Computed properties of WNiSi2 (P4/mmm)

This crystal was modelled from TiNiSi2 (Pmc21; itself made from TiSi by substitution) by replacing Ti by W.

How was it computed?
PBEsol: plane-wave DFT (VASP), gave the structure
MACE-MPA-0: machine-learned potential, relaxed for itself

Computing times, on virtual CPUs of a shared server
Method | k-points | One run
PBEsol (VASP) | 11×11×12 | 53 s on 1 CPU
r2SCAN (VASP) | 11×11×12 | 5.5 min on 1 CPU
MACE-MPA-0 | n/a | under 1 s on 1 CPU
One run is the wall time to compute the 4-atom cell from scratch, at fixed geometry with those k-points, plus any analysis of its bands, orbitals and charges, which differs between methods.

A machine-learned potential finds that this structure, once disturbed, distorts and gains at least 44 meV per atom. The density of states is a broadened average over interpolated bands, and can be 20% or more from the value at the Fermi level itself. The properties listed below are for a state with no moment on Ni. The Fermi velocity is from interpolated bands, which at times puts it 10 to 20% too low.

Where are the atoms?
The crystal is tetragonal (P4/mmm). Its primitive cell in JSON:
{"lattice_angstrom": [[0.0, -4.0132, 0.0], [0.0, 0.0, 4.0132], [-3.1251, 0.0, 0.0]], "species": ["Si", "Si", "W", "Ni"], "fractional": [[0.0, 0.5, 0.0], [0.5, 0.0, 0.0], [0.0, 0.0, 0.5], [0.5, 0.5, 0.5]]}

What does the calculation predict?
Property | PBEsol | MACE-MPA-0
Formation energy (eV/atom) | −0.214 | −0.177
Volume per atom (Å³) | 12.58 | 12.75
Bulk modulus (GPa) | n/a | 252
Density of states at E_F (states/eV per atom) | 0.46 | n/a
Mean Fermi velocity (10⁵ m/s) | 4.8 | n/a

It has no band gap in PBEsol, and the states at the Fermi level are mainly W d and Ni d.

What is known of its stability?
At 0 K, MACE-MPA-0 finds it unstable, with imaginary vibration in a supercell of 64 atoms (down to 68i cm⁻¹).